Relaxed structures: Ti4Fe3Rh

In Ti4Fe3Rh, a fraction x of the Rh atoms was replaced by Ir. Every composition used one cell of 16 atoms with 2 of these sites, and the atoms and the lattice relaxed.

Ti4Fe3Rh (P4/mmm), spin-polarized, relaxed in r2SCAN (doubtful):
{"group": "P4/mmm", "cell": {"a": 2.997, "c": 12.089}, "sites": [["Fe", "1c", 0.5, 0.5, 0], ["Fe", "2h", 0.5, 0.5, 0.2491], ["Rh", "1d", 0.5, 0.5, 0.5], ["Ti", "2g", 0, 0, 0.1218], ["Ti", "2g", 0, 0, 0.3645]]}

Ti4Fe3Rh (P4/mmm), spin-polarized, relaxed in PBEsol:
{"group": "P4/mmm", "cell": {"a": 2.952, "c": 11.864}, "sites": [["Fe", "1c", 0.5, 0.5, 0], ["Fe", "2h", 0.5, 0.5, 0.2464], ["Rh", "1d", 0.5, 0.5, 0.5], ["Ti", "2g", 0, 0, 0.1213], ["Ti", "2g", 0, 0, 0.3638]]}

Ti8Fe6IrRh (I4/mmm), spin-polarized, relaxed in PBEsol:
{"group": "I4/mmm", "cell": {"a": 4.179, "c": 23.746}, "sites": [["Fe", "4e", 0, 0, 0.1272], ["Fe", "4e", 0, 0, 0.2502], ["Fe", "4e", 0, 0, 0.3731], ["Ir", "2b", 0, 0, 0.5], ["Rh", "2a", 0, 0, 0], ["Ti", "8g", 0, 0.5, 0.0683], ["Ti", "8g", 0, 0.5, 0.1894]]}

Ti4Fe3Ir (P4/mmm), spin-polarized, relaxed in r2SCAN (doubtful):
{"group": "P4/mmm", "cell": {"a": 2.997, "c": 12.123}, "sites": [["Fe", "1c", 0.5, 0.5, 0], ["Fe", "2h", 0.5, 0.5, 0.2487], ["Ir", "1d", 0.5, 0.5, 0.5], ["Ti", "2g", 0, 0, 0.1216], ["Ti", "2g", 0, 0, 0.364]]}
